Relaxed structures: HgGeSe

In HgGeSe, a fraction x of the Ge atoms was replaced by Si. Every composition used one cell of 12 atoms with 4 of these sites, and the atoms and the lattice relaxed.

HgGeSe (Pmn21), relaxed in PBEsol (our DFT code):
{"group": "Pmn2_1", "cell": {"a": 3.791, "b": 7.096, "c": 5.541}, "sites": [["Ge", "2a", 0, 0.6252, 0.4894], ["Hg", "2a", 0, 0.0485, 0.0006], ["Se", "2a", 0, 0.6221, 0.9616]]}

HgGeSe (Pmn21), relaxed in vdW-DF2 (VASP) (doubtful: it relaxed to a cell whose proportions differ from the given one's by over 8%):
{"group": "Pmn2_1", "cell": {"a": 3.949, "b": 8.362, "c": 6.163}, "sites": [["Ge", "2a", 0, 0.6037, 0.5043], ["Hg", "2a", 0, 0.0418, 0.0015], ["Se", "2a", 0, 0.6073, 0.9458]]}

HgGeSe (Pmn21), relaxed in LDA (CP2K):
{"group": "Pmn2_1", "cell": {"a": 3.673, "b": 7.008, "c": 5.459}, "sites": [["Ge", "2a", 0, 0.632, 0.4925], ["Hg", "2a", 0, 0.0425, 0.9934], ["Se", "2a", 0, 0.6245, 0.9656]]}

Hg4SiGe3Se4 (Cm), relaxed in LDA (CP2K):
{"group": "Cm", "cell": {"a": 10.882, "b": 7.321, "c": 6.931, "beta": 90.0}, "sites": [["Ge", "2a", 0.2497, 0, 0.6316], ["Ge", "4b", 0.4959, 0.2495, 0.3672], ["Hg", "2a", 0.0264, 0, 0.0446], ["Hg", "2a", 0.4673, 0, 0.0477], ["Hg", "4b", 0.2457, 0.2646, 0.9478], ["Se", "2a", 0.4758, 0.5, 0.6302], ["Se", "2a", 0.4854, 0, 0.629], ["Se", "4b", 0.2328, 0.2602, 0.379], ["Si", "2a", 0.2498, 0.5, 0.629]]}

Hg2SiGeSe2 (Pc), relaxed in vdW-DF2 (VASP) (doubtful: it relaxed to a cell whose proportions differ from the given one's by over 8%):
{"group": "Pc", "cell": {"a": 7.243, "b": 8.393, "c": 7.233, "beta": 115.68}, "sites": [["Ge", "2a", 0.2493, 0.3884, 0.2579], ["Hg", "2a", 0.0122, 0.0393, 0.9813], ["Hg", "2a", 0.5172, 0.0379, 0.4861], ["Se", "2a", 0.4724, 0.3956, 0.0391], ["Se", "2a", 0.9565, 0.4021, 0.5337], ["Si", "2a", 0.7441, 0.4011, 0.7503]]}

Hg2SiGeSe2 (Pc), relaxed in r2SCAN (our DFT code) (doubtful: it relaxed to a cell whose proportions differ from the given one's by over 8%):
{"group": "Pc", "cell": {"a": 6.787, "b": 7.717, "c": 6.774, "beta": 115.38}, "sites": [["Ge", "2a", 0.2412, 0.374, 0.2638], ["Hg", "2a", 0.0185, 0.0504, 0.9483], ["Hg", "2a", 0.5364, 0.051, 0.4963], ["Se", "2a", 0.4663, 0.393, 0.0396], ["Se", "2a", 0.9528, 0.3976, 0.5412], ["Si", "2a", 0.7365, 0.3909, 0.7591]]}

Hg2SiGeSe2 (Pc), relaxed in HSE03 (our DFT code) (doubtful: it relaxed to a cell whose proportions differ from the given one's by over 8%):
{"group": "Pc", "cell": {"a": 6.767, "b": 8.016, "c": 6.748, "beta": 115.45}, "sites": [["Ge", "2a", 0.2436, 0.3828, 0.2627], ["Hg", "2a", 0.0118, 0.0624, 0.9556], ["Hg", "2a", 0.5308, 0.0599, 0.501], ["Se", "2a", 0.4714, 0.3927, 0.0355], ["Se", "2a", 0.9563, 0.3984, 0.5368], ["Si", "2a", 0.7376, 0.3989, 0.7569]]}

Hg2SiGeSe2 (Pc), relaxed in LDA (CP2K):
{"group": "Pc", "cell": {"a": 6.434, "b": 6.974, "c": 6.423, "beta": 112.97}, "sites": [["Ge", "2a", 0.2484, 0.3575, 0.2532], ["Hg", "2a", 0.5, 0.0498, 0.5384], ["Hg", "2a", 0.9873, 0.0485, 0.9764], ["Se", "2a", 0.4935, 0.3726, 0.0142], ["Se", "2a", 0.9762, 0.3748, 0.5151], ["Si", "2a", 0.7462, 0.3773, 0.7511]]}

Hg4Si3GeSe4 (Cm), relaxed in r2SCAN (our DFT code):
{"group": "Cm", "cell": {"a": 11.341, "b": 7.203, "c": 7.688, "beta": 90.38}, "sites": [["Ge", "2a", 0.2403, 0, 0.3755], ["Hg", "2a", 0.0135, 0.5, 0.9378], ["Hg", "2a", 0.0258, 0, 0.9382], ["Hg", "4b", 0.273, 0.2657, 0.0539], ["Se", "2a", 0.4598, 0.5, 0.4003], ["Se", "2a", 0.4676, 0, 0.3954], ["Se", "4b", 0.2118, 0.2526, 0.6096], ["Si", "2a", 0.24, 0.5, 0.3935], ["Si", "4b", 0.4933, 0.2477, 0.616]]}

Hg4Si3GeSe4 (Cm), relaxed in LDA (CP2K):
{"group": "Cm", "cell": {"a": 10.616, "b": 7.03, "c": 6.947, "beta": 90.16}, "sites": [["Ge", "2a", 0.2458, 0, 0.3522], ["Hg", "2a", 0.4863, 0, 0.9428], ["Hg", "2a", 0.4972, 0.5, 0.9441], ["Hg", "4b", 0.243, 0.2706, 0.0508], ["Se", "2a", 0.482, 0.5, 0.3776], ["Se", "2a", 0.491, 0, 0.3753], ["Se", "4b", 0.235, 0.2513, 0.632], ["Si", "2a", 0.2453, 0.5, 0.3816], ["Si", "4b", 0.4998, 0.2491, 0.6305]]}

HgSiSe (Pmn21), relaxed in PBEsol (our DFT code) (doubtful):
{"group": "Pmn2_1", "cell": {"a": 3.5, "b": 7.06, "c": 5.307}, "sites": [["Hg", "2a", 0, 0.0615, 0.9841], ["Se", "2a", 0, 0.6265, 0.9717], ["Si", "2a", 0, 0.6264, 0.4957]]}

HgSiSe (Pmn21), relaxed in r2SCAN (our DFT code):
{"group": "Pmn2_1", "cell": {"a": 3.588, "b": 7.626, "c": 5.574}, "sites": [["Hg", "2a", 0, 0.0675, 0.018], ["Se", "2a", 0, 0.6091, 0.9393], ["Si", "2a", 0, 0.6131, 0.4944]]}

HgSiSe (Pmn21), relaxed in HSE03 (our DFT code) (doubtful: it relaxed to a cell whose proportions differ from the given one's by over 8%):
{"group": "Pmn2_1", "cell": {"a": 3.537, "b": 7.955, "c": 5.602}, "sites": [["Hg", "2a", 0, 0.0704, 0.0275], ["Se", "2a", 0, 0.605, 0.9349], ["Si", "2a", 0, 0.6073, 0.4892]]}

HgSiSe (Pmn21), relaxed in LDA (CP2K):
{"group": "Pmn2_1", "cell": {"a": 3.487, "b": 6.915, "c": 5.26}, "sites": [["Hg", "2a", 0, 0.0572, 0.9839], ["Se", "2a", 0, 0.6282, 0.9729], ["Si", "2a", 0, 0.6304, 0.4947]]}
